Relaxed structures: Ge3Si5C6

One point defect at a time was put into Ge3Si5C6: Si vacancy (site 4 of 5); Ge vacancy (next to 3 C); Si-on-Ge antisite (next to 2 C). The perfect cell has 42 atoms. Its lattice was held, and the atoms relaxed.

Ge3Si5C6 (Cm), relaxed in r2SCAN:
{"group": "Cm", "cell": {"a": 10.806, "b": 3.198, "c": 10.057, "beta": 96.45}, "sites": [["C", "2a", 0.0547, 0, 0.76], ["C", "2a", 0.1206, 0, 0.2122], ["C", "2a", 0.228, 0, 0.3371], ["C", "2a", 0.3418, 0, 0.9266], ["C", "2a", 0.3819, 0, 0.3307], ["C", "2a", 0.4815, 0.5, 0.6136], ["Ge", "2a", 0.0148, 0.5, 0.8705], ["Ge", "2a", 0.1356, 0.5, 0.0941], ["Ge", "2a", 0.3008, 0.5, 0.6334], ["Si", "2a", 0.1882, 0.5, 0.4288], ["Si", "2a", 0.2316, 0, 0.7692], ["Si", "2a", 0.335, 0.5, 0.0288], ["Si", "2a", 0.4444, 0.5, 0.243], ["Si", "2a", 0.4913, 0, 0.5022]]}

Ge3Si5C6 (Cm), relaxed in PBEsol:
{"group": "Cm", "cell": {"a": 10.762, "b": 3.186, "c": 10.065, "beta": 96.52}, "sites": [["C", "2a", 0.0531, 0, 0.7581], ["C", "2a", 0.1224, 0, 0.2136], ["C", "2a", 0.2297, 0, 0.3357], ["C", "2a", 0.3417, 0, 0.9275], ["C", "2a", 0.3803, 0, 0.3306], ["C", "2a", 0.4822, 0.5, 0.6138], ["Ge", "2a", 0.0145, 0.5, 0.8699], ["Ge", "2a", 0.1352, 0.5, 0.0942], ["Ge", "2a", 0.301, 0.5, 0.6317], ["Si", "2a", 0.1871, 0.5, 0.4265], ["Si", "2a", 0.2298, 0, 0.7725], ["Si", "2a", 0.3369, 0.5, 0.0301], ["Si", "2a", 0.446, 0.5, 0.2446], ["Si", "2a", 0.4901, 0, 0.5012]]}

A neutral Si vacancy (site 4 of 5) in Ge3Si5C6 (Cm), 42-atom cell, relaxed in r2SCAN (doubtful: the result may have an error that comes from the set-up or the analysis):
41
Lattice="5.403 -4.7972 -0.0406 5.403 4.7972 -0.0406 -1.0552 0 10.0012" pbc="T T T"
Si 9.014 0 0.204
Si 3.609 -1.54 0.251
Si 3.609 1.54 0.251
Ge 6.79 -3.215 0.878
Ge 6.821 0 0.904
Ge 6.79 3.215 0.878
C 6.498 -1.603 2.076
C 1.082 0 2.102
C 6.498 1.603 2.076
Si 9.966 0 2.338
Si 4.553 -1.608 2.38
Si 4.553 1.608 2.38
C 3.793 -3.197 3.27
C 7.543 -1.607 3.328
C 2.107 0 3.341
C 3.807 0 3.271
C 7.543 1.607 3.328
C 3.793 3.197 3.27
Si 7.038 0 4.228
Si 1.62 -1.587 4.312
Si 1.62 1.587 4.312
Si 4.768 -3.155 4.952
Si 4.818 0 4.98
Si 4.768 3.155 4.952
C 9.999 0 5.953
C 4.545 -1.581 6.091
C 4.545 1.581 6.091
Ge 2.569 -1.23 6.399
Ge 7.919 0 6.382
Ge 2.569 1.23 6.399
C 5.219 -1.617 7.536
C -0.788 0 7.473
C 5.219 1.617 7.536
Si 7.114 -1.803 7.637
Si 7.114 1.803 7.637
Ge 4.599 -3.191 8.623
Ge 4.599 3.191 8.623
Ge 4.697 0 8.67
C 2.697 -3.16 9.26
C 2.869 0 9.316
C 2.697 3.16 9.26

A neutral Si vacancy (site 4 of 5) in Ge3Si5C6 (Cm), 42-atom cell, relaxed in PBEsol (doubtful: the result may have an error that comes from the set-up or the analysis):
41
Lattice="5.3809 -4.7794 -0.045 5.3809 4.7794 -0.045 -1.059 0 10.0094" pbc="T T T"
Si 8.995 0 0.204
Si 3.602 -1.537 0.253
Si 3.602 1.537 0.253
Ge 6.752 -3.201 0.877
Ge 6.786 0 0.901
Ge 6.752 3.201 0.877
C 6.484 -1.596 2.089
C 1.092 0 2.121
C 6.484 1.596 2.089
Si 9.933 0 2.346
Si 4.542 -1.6 2.391
Si 4.542 1.6 2.391
C 3.757 -3.185 3.267
C 7.52 -1.601 3.312
C 2.115 0 3.336
C 3.765 0 3.272
C 7.52 1.601 3.312
C 3.757 3.185 3.267
Si 6.995 0 4.216
Si 1.607 -1.584 4.309
Si 1.607 1.584 4.309
Si 4.734 -3.143 4.947
Si 4.734 3.143 4.947
Si 4.779 0 4.976
C 9.958 0 5.942
C 4.525 -1.578 6.097
C 4.525 1.578 6.097
Ge 2.551 -1.226 6.408
Ge 7.889 0 6.374
Ge 2.551 1.226 6.408
C 5.186 -1.609 7.521
C -0.792 0 7.473
C 5.186 1.609 7.521
Si 7.075 -1.795 7.645
Si 7.075 1.795 7.645
Ge 4.576 -3.182 8.618
Ge 4.576 3.182 8.618
Ge 4.669 0 8.656
C 2.678 -3.151 9.27
C 2.837 0 9.304
C 2.678 3.151 9.27

A neutral Ge vacancy (next to 3 C) in Ge3Si5C6 (Cm), 42-atom cell, relaxed in r2SCAN (doubtful: the result may have an error that comes from the set-up or the analysis):
41
Lattice="5.403 -4.7972 -0.0406 5.403 4.7972 -0.0406 -1.0552 0 10.0012" pbc="T T T"
Si 8.887 0 0.199
Si 3.602 -1.588 0.273
Si 3.602 1.588 0.273
Ge 6.77 -3.163 0.904
Ge 6.61 0 0.86
Ge 6.77 3.163 0.904
C 6.474 -1.592 2.117
C 1.068 0 2.092
C 6.474 1.592 2.117
Si 9.927 0 2.32
Si 4.549 -1.604 2.399
Si 4.549 1.604 2.399
C 3.772 -3.208 3.271
C 7.523 -1.599 3.33
C 2.101 0 3.347
C 3.776 0 3.278
C 7.523 1.599 3.33
C 3.772 3.208 3.271
Si 6.991 0 4.222
Si 1.602 -1.592 4.287
Si 1.602 1.592 4.287
Si 4.784 -3.214 4.949
Si 4.784 3.214 4.949
Si 4.794 0 4.976
C 4.599 -1.615 6.09
C 9.976 0 6.07
C 4.599 1.615 6.09
Ge 2.642 -1.565 6.325
Ge 8.018 0 6.252
Ge 2.642 1.565 6.325
C 5.29 -1.787 7.403
C 5.29 1.787 7.403
C -0.196 0 7.593
Si 7.063 -1.583 7.659
Si 7.063 1.583 7.659
Si 1.703 0 7.784
Ge 4.642 -3.15 8.666
Ge 4.642 3.15 8.666
C 2.701 -3.192 9.239
C 2.701 3.192 9.239
C 2.533 0 9.371

A neutral Ge vacancy (next to 3 C) in Ge3Si5C6 (Cm), 42-atom cell, relaxed in PBEsol (doubtful: the result may have an error that comes from the set-up or the analysis):
41
Lattice="5.3809 -4.7794 -0.045 5.3809 4.7794 -0.045 -1.059 0 10.0094" pbc="T T T"
Si 8.844 0 0.219
Si 3.617 -1.585 0.279
Si 3.617 1.585 0.279
Ge 6.525 0 0.816
Ge 6.744 -3.151 0.901
Ge 6.744 3.151 0.901
C 6.473 -1.581 2.122
C 1.088 0 2.105
C 6.473 1.581 2.122
Si 9.904 0 2.323
Si 4.55 -1.599 2.412
Si 4.55 1.599 2.412
C 3.742 -3.197 3.272
C 7.509 -1.596 3.311
C 2.11 0 3.336
C 3.742 0 3.275
C 7.509 1.596 3.311
C 3.742 3.197 3.272
Si 6.949 0 4.195
Si 1.589 -1.589 4.278
Si 1.589 1.589 4.278
Si 4.749 -3.203 4.942
Si 4.749 3.203 4.942
Si 4.757 0 4.967
C 4.58 -1.605 6.093
C 9.933 0 6.069
C 4.58 1.605 6.093
Ge 7.975 0 6.236
Ge 2.62 -1.567 6.325
Ge 2.62 1.567 6.325
C 5.252 -1.775 7.397
C 5.252 1.775 7.397
C -0.22 0 7.581
Si 7.024 -1.567 7.678
Si 7.024 1.567 7.678
Si 1.667 0 7.793
Ge 4.612 -3.141 8.666
Ge 4.612 3.141 8.666
C 2.683 -3.185 9.258
C 2.683 3.185 9.258
C 2.487 0 9.383

A neutral Si-on-Ge antisite (next to 2 C) in Ge3Si5C6 (Cm), 42-atom cell, relaxed in r2SCAN:
42
Lattice="5.403 -4.7972 -0.0406 5.403 4.7972 -0.0406 -1.0552 0 10.0012" pbc="T T T"
Si 8.95 0 0.23
Si 3.585 -1.597 0.257
Si 3.585 1.597 0.257
Ge 6.766 -3.189 0.882
Si 6.763 0 0.937
Ge 6.766 3.189 0.882
C 6.493 -1.556 2.04
C 6.493 1.556 2.04
C 1.079 0 2.108
Si 9.949 0 2.349
Si 4.547 -1.591 2.387
Si 4.547 1.591 2.387
C 3.787 -3.198 3.273
C 7.518 -1.593 3.302
C 3.777 0 3.277
C 7.518 1.593 3.302
C 3.787 3.198 3.273
C 2.107 0 3.351
Si 6.989 0 4.231
Si 1.585 -1.605 4.265
Si 1.585 1.605 4.265
Si 4.783 -3.195 4.985
Si 4.782 0 4.987
Si 4.783 3.195 4.985
C 4.556 -1.596 6.106
C 9.959 0 6.056
C 4.556 1.596 6.106
Ge 2.582 -1.6 6.307
Ge 7.984 0 6.272
Ge 2.582 1.6 6.307
C 5.191 -1.598 7.567
Si 7.091 -1.602 7.636
C -0.212 0 7.596
C 5.191 1.598 7.567
Si 7.091 1.602 7.636
Si 1.691 0 7.672
Ge 4.637 -3.201 8.664
Ge 4.663 0 8.708
Ge 4.637 3.201 8.664
C 2.708 -3.2 9.244
C 2.717 0 9.237
C 2.708 3.2 9.244

A neutral Si-on-Ge antisite (next to 2 C) in Ge3Si5C6 (Cm), 42-atom cell, relaxed in PBEsol:
42
Lattice="5.3809 -4.7794 -0.045 5.3809 4.7794 -0.045 -1.059 0 10.0094" pbc="T T T"
Si 8.926 0 0.238
Si 3.59 -1.591 0.268
Si 3.59 1.591 0.268
Ge 6.734 -3.177 0.877
Si 6.727 0 0.933
Ge 6.734 3.177 0.877
C 6.484 -1.55 2.05
C 6.484 1.55 2.05
C 1.091 0 2.123
Si 4.544 -1.585 2.402
Si 9.922 0 2.358
Si 4.544 1.585 2.402
C 3.752 -3.187 3.271
C 7.504 -1.588 3.283
C 2.116 0 3.338
C 3.743 0 3.276
C 7.504 1.588 3.283
C 3.752 3.187 3.271
Si 1.565 -1.599 4.243
Si 6.947 0 4.205
Si 1.565 1.599 4.243
Si 4.747 -3.182 4.974
Si 4.746 0 4.976
Si 4.747 3.182 4.974
C 4.54 -1.59 6.11
C 9.921 0 6.055
C 4.54 1.59 6.11
Ge 2.571 -1.595 6.29
Ge 7.951 0 6.251
Ge 2.571 1.595 6.29
C 5.149 -1.591 7.55
C -0.232 0 7.583
C 5.149 1.591 7.55
Si 7.033 -1.597 7.671
Si 1.655 0 7.71
Si 7.033 1.597 7.671
Ge 4.609 -3.19 8.663
Ge 4.636 0 8.709
Ge 4.609 3.19 8.663
C 2.697 0 9.249
C 2.688 -3.189 9.258
C 2.688 3.189 9.258
